Relaxed structures: WMo3Te8

A uniaxial stress strained WMo3Te8 along [010]. Positive strain is tensile. Indices refer to the conventional cell of the ordered crystal (Pm). The atoms and the rest of the lattice relaxed, so that the only stress is the imposed one.

WMo3Te8 (Pm), -0.5% uniaxial strain along [010], relaxed in PBE+D3(BJ) (VASP):
{"group": "Pm", "cell": {"a": 6.322, "b": 3.459, "c": 13.381, "beta": 94.13}, "sites": [["Mo", "1a", 0.1834, 0, 0.0083], ["Mo", "1a", 0.6777, 0, 0.4929], ["Mo", "1b", 0.8188, 0.5, 0.9921], ["Te", "1a", 0.0529, 0, 0.3926], ["Te", "1a", 0.4422, 0, 0.6553], ["Te", "1a", 0.5897, 0, 0.1067], ["Te", "1a", 0.9053, 0, 0.8452], ["Te", "1b", 0.0969, 0.5, 0.155], ["Te", "1b", 0.4125, 0.5, 0.8937], ["Te", "1b", 0.5551, 0.5, 0.3445], ["Te", "1b", 0.9452, 0.5, 0.6072], ["W", "1b", 0.3204, 0.5, 0.5065]]}

WMo3Te8 (Pm), +0.5% uniaxial strain along [010], relaxed in PBE+D3(BJ) (VASP):
{"group": "Pm", "cell": {"a": 6.306, "b": 3.494, "c": 13.321, "beta": 93.84}, "sites": [["Mo", "1a", 0.1828, 0, 0.0085], ["Mo", "1a", 0.6773, 0, 0.4927], ["Mo", "1b", 0.8193, 0.5, 0.9919], ["Te", "1a", 0.0553, 0, 0.3927], ["Te", "1a", 0.4396, 0, 0.6556], ["Te", "1a", 0.5894, 0, 0.1066], ["Te", "1a", 0.9055, 0, 0.845], ["Te", "1b", 0.0966, 0.5, 0.1553], ["Te", "1b", 0.4127, 0.5, 0.8938], ["Te", "1b", 0.5577, 0.5, 0.3442], ["Te", "1b", 0.9428, 0.5, 0.6071], ["W", "1b", 0.3209, 0.5, 0.5068]]}

WMo3Te8 (Pm), +1% uniaxial strain along [010], other dimensions held, relaxed in PBE+D3(BJ) (VASP):
{"group": "Pm", "cell": {"a": 6.314, "b": 3.511, "c": 13.352, "beta": 93.97}, "sites": [["Mo", "1a", 0.1826, 0, 0.0086], ["Mo", "1a", 0.6771, 0, 0.4926], ["Mo", "1b", 0.8194, 0.5, 0.9918], ["Te", "1a", 0.0553, 0, 0.3931], ["Te", "1a", 0.4397, 0, 0.655], ["Te", "1a", 0.5902, 0, 0.1062], ["Te", "1a", 0.9045, 0, 0.8455], ["Te", "1b", 0.0976, 0.5, 0.1548], ["Te", "1b", 0.4118, 0.5, 0.8942], ["Te", "1b", 0.5576, 0.5, 0.3447], ["Te", "1b", 0.9429, 0.5, 0.6067], ["W", "1b", 0.3212, 0.5, 0.5068]]}
